In2GaAl3Se3S3 (P31m)

This crystal was built from GaAlSeS (P3m1) by replacing 66.7% of the Ga by In in an ordered pattern.

Structure relaxed by HSE06+D3 in the program VASP. Relaxed separately: r2SCAN+D3(BJ) (our DFT code) and rVV10 (our DFT code).

Computing times, on virtual CPUs of a shared AMD EPYC server
Method | k-points | One run
HSE06+D3 (VASP) | 3×3×2 | not given
rVV10 (our DFT code) | 5×5×4 | 35 s on 1 CPU
r2SCAN+D3(BJ) (our DFT code) | 5×5×4 | 71 s on 1 CPU
One run is the wall time to compute the 12-atom cell from scratch, at fixed geometry with those k-points, plus any analysis of its bands, orbitals and charges, which differs between methods. Semilocal runs correct the energies, forces and stresses of HSE06+D3 (VASP) for a coarse k-mesh, and a single run's time leaves them out.

The formation energy's elemental references include the S8 molecule. HSE06+D3 (VASP): In tests on layered crystals, this functional mostly had a layer's own lattice within 1%, but put the layers 2 to 3% too far apart. The HSE06+D3 k-mesh is coarse, which can put its gap about 0.05 eV off.

Property | HSE06+D3 | r2SCAN+D3(BJ) | rVV10
Band gap (eV) | 2.24 | 1.65 | 0.95
Formation energy (eV/atom) | n/a | −0.816 | −0.711
Volume per atom (Å³) | 25.16 | 24.67 | 25.45
Bulk modulus (GPa) | n/a | n/a | 31
Harmonic-mean electron mass (m_e) | n/a | 0.534 | 0.165
Harmonic-mean hole mass (m_e) | n/a | 0.50 | n/a
Shear modulus (GPa) | n/a | n/a | 16

In HSE06+D3 the gap is indirect; the valence edge is mainly Se p and S p.

At 0 K, HSE06+D3 finds no imaginary vibration at the zone centre.

The crystal is trigonal (P31m). Its primitive cell in POSCAR format:
In2GaAl3Se3S3
1.0
0 6.4902 0
-5.6206 3.2451 0
0 0 8.2771
Al S In Ga Se
3 3 2 1 3
Direct
0 0 0.3104
0.3333 0.3333 0.2928
0.6667 0.6667 0.3104
0.3333 0.6619 0.4173
0.6619 0.0047 0.4173
0.0047 0.3333 0.4173
0 0 0.9917
0.6667 0.6667 0.9917
0.3333 0.3333 0.9853
0.3333 0.0163 0.8292
0.6504 0.3333 0.8292
0.0163 0.6504 0.8292